Relaxed structures: ZrNiBi

In ZrNiBi, every Bi atom was replaced by As, Sn or Sb. Each began in the structure of ZrNiBi, and the atoms and the lattice relaxed within its symmetry.

ZrNiBi (Cmcm), relaxed in rev-vdW-DF2 (VASP):
{"group": "Cmcm", "cell": {"a": 3.299, "b": 19.804, "c": 4.009}, "sites": [["Bi", "4c", 0, 0.3262, 0.75], ["Ni", "4c", 0, 0.4645, 0.75], ["Zr", "4c", 0, 0.0718, 0.75]]}

ZrNiBi (Cmcm), relaxed in SCAN+rVV10 (VASP):
{"group": "Cmcm", "cell": {"a": 3.289, "b": 19.613, "c": 3.983}, "sites": [["Bi", "4c", 0, 0.326, 0.75], ["Ni", "4c", 0, 0.4643, 0.75], ["Zr", "4c", 0, 0.0719, 0.75]]}

ZrNiAs (Cmcm), relaxed in rev-vdW-DF2 (VASP):
{"group": "Cmcm", "cell": {"a": 3.593, "b": 14.24, "c": 3.95}, "sites": [["As", "4c", 0, 0.2944, 0.75], ["Ni", "4c", 0, 0.4534, 0.75], ["Zr", "4c", 0, 0.0992, 0.75]]}

ZrNiAs (Cmcm), relaxed in SCAN+rVV10 (VASP):
{"group": "Cmcm", "cell": {"a": 3.625, "b": 13.966, "c": 3.935}, "sites": [["As", "4c", 0, 0.2915, 0.75], ["Ni", "4c", 0, 0.4504, 0.75], ["Zr", "4c", 0, 0.0965, 0.75]]}

ZrNiSn (Cmcm), relaxed in rev-vdW-DF2 (VASP):
{"group": "Cmcm", "cell": {"a": 3.55, "b": 15.56, "c": 4.081}, "sites": [["Ni", "4c", 0, 0.4575, 0.75], ["Sn", "4c", 0, 0.2954, 0.75], ["Zr", "4c", 0, 0.0859, 0.75]]}

ZrNiSn (Cmcm), relaxed in SCAN+rVV10 (VASP):
{"group": "Cmcm", "cell": {"a": 3.561, "b": 15.42, "c": 4.044}, "sites": [["Ni", "4c", 0, 0.4569, 0.75], ["Sn", "4c", 0, 0.2951, 0.75], ["Zr", "4c", 0, 0.0854, 0.75]]}

ZrNiSb (Cmcm), relaxed in rev-vdW-DF2 (VASP):
{"group": "Cmcm", "cell": {"a": 3.221, "b": 18.926, "c": 4.048}, "sites": [["Ni", "4c", 0, 0.4644, 0.75], ["Sb", "4c", 0, 0.3255, 0.75], ["Zr", "4c", 0, 0.0788, 0.75]]}

ZrNiSb (Cmcm), relaxed in SCAN+rVV10 (VASP):
{"group": "Cmcm", "cell": {"a": 3.211, "b": 18.801, "c": 4.022}, "sites": [["Ni", "4c", 0, 0.4639, 0.75], ["Sb", "4c", 0, 0.3256, 0.75], ["Zr", "4c", 0, 0.078, 0.75]]}
